Relaxed structures: BiSbS3

One point defect at a time was put into BiSbS3: Sb vacancy; S-on-Sb antisite; Li interstitial. The perfect cell has 30 atoms. Its lattice was held, and the atoms relaxed.

BiSbS3 (P-1), relaxed in PBE+D3(BJ):
{"group": "P-1", "cell": {"a": 3.943, "b": 6.903, "c": 9.394, "alpha": 75.77, "beta": 90.0, "gamma": 90.0}, "sites": [["Bi", "2i", 0.2506, 0.8547, 0.1947], ["S", "2i", 0.2495, 0.0179, 0.6428], ["S", "2i", 0.2499, 0.2415, 0.0021], ["S", "2i", 0.2504, 0.4466, 0.3587], ["Sb", "2i", 0.2495, 0.6567, 0.793]]}

A neutral Sb vacancy in BiSbS3 (P-1), 30-atom cell, relaxed in PBE+D3(BJ):
29
Lattice="6.9032 -3.9434 -0.003 -2.3045 3.9434 9.1069 -6.9032 -7.8869 0.003" pbc="T T T"
S 1.702 -3.02 0.014
S 1.657 -6.9 0.052
S -1.747 -4.986 0.115
S -1.724 -8.82 0.165
Bi 0.606 -0.986 1.698
Bi 0.566 -8.885 1.781
Sb -2.808 -6.922 1.824
Bi 0.571 -4.924 1.797
Sb 4.057 -2.966 1.783
Sb -2.885 -2.971 1.895
S 3.041 -4.885 3.237
S -0.703 -2.894 3.204
S 2.953 -1.184 3.216
S -0.757 0.925 3.214
S -0.742 -6.894 3.268
S -3.873 -4.789 3.33
S -5.248 -7.154 5.758
S -1.643 -8.873 5.926
S -1.575 -4.899 5.878
S 1.547 -2.987 5.921
S -5.237 -2.682 5.901
S -1.574 -1.005 5.901
Bi -2.903 -6.995 7.174
Sb 0.618 -0.951 7.175
Sb 0.535 -4.964 7.286
Bi -2.972 -2.951 7.33
Bi -2.746 1.08 7.258
S -7.527 -2.862 9.088
S 2.908 -0.971 9.088

A neutral S-on-Sb antisite in BiSbS3 (P-1), 30-atom cell, relaxed in PBE+D3(BJ):
30
Lattice="6.9032 -3.9434 -0.003 -2.3045 3.9434 9.1069 -6.9032 -7.8869 0.003" pbc="T T T"
S 1.659 -6.848 0.02
S -1.689 -4.913 0.048
S 5.209 -4.927 0.073
S 1.626 -3.008 0.081
Bi 0.536 -8.898 1.702
Bi 0.572 -4.924 1.814
Bi 0.559 -0.995 1.804
Sb -2.846 -6.904 1.927
Sb -2.841 -2.938 1.897
Sb 4.059 -2.949 1.851
S -0.714 0.993 3.227
S -0.745 -6.97 3.265
S -3.938 -4.977 3.251
S 3.019 -4.841 3.269
S -0.718 -2.929 3.291
S 2.993 -0.957 3.306
S -5.126 -2.569 5.692
S -1.359 -9.013 5.89
S -5.491 -6.888 5.871
S -1.617 -4.925 5.852
S 1.601 -2.834 5.914
S -1.609 -0.985 5.926
S -6.403 -5.279 6.749
Sb 0.605 -4.919 7.154
Bi -2.974 -2.943 7.277
Bi -2.745 -6.846 7.44
Sb 0.471 -1.046 7.371
Bi -2.836 0.97 7.435
S -3.976 -5.001 9.044
S -7.545 -2.985 9.056

A neutral Li interstitial in BiSbS3 (P-1), 30-atom cell, relaxed in PBE+D3(BJ):
31
Lattice="6.9032 -3.9434 -0.003 -2.3045 3.9434 9.1069 -6.9032 -7.8869 0.003" pbc="T T T"
S -1.692 -8.895 0.018
S 1.7 -6.916 0.013
S -1.683 -4.925 0.044
Bi 0.594 -0.966 1.519
Bi 0.558 -8.883 1.789
Bi 0.562 -4.939 1.814
Sb -2.857 -6.876 1.857
Sb 4.026 -2.99 1.901
Sb -2.847 -2.947 1.912
S -0.624 -2.892 3.214
S 2.876 -0.988 3.213
S -0.64 0.92 3.204
S -0.703 -6.918 3.254
S -3.913 -4.928 3.264
S 2.985 -4.936 3.303
Li 0.522 -0.979 4.517
S -1.622 -8.882 5.811
S -1.605 -4.9 5.838
S -5.273 -2.96 5.832
S -5.302 -6.955 5.883
S 1.634 -2.892 5.881
S -1.577 -0.998 5.942
Sb -6.363 -4.925 7.179
Sb 0.552 -4.927 7.197
Bi -2.866 -6.886 7.273
Bi -2.866 0.996 7.297
Bi -2.89 -2.976 7.369
Sb 0.55 -1.003 7.475
S -7.485 -2.907 9.019
S 2.866 -0.965 9.09
S -0.572 0.949 9.085
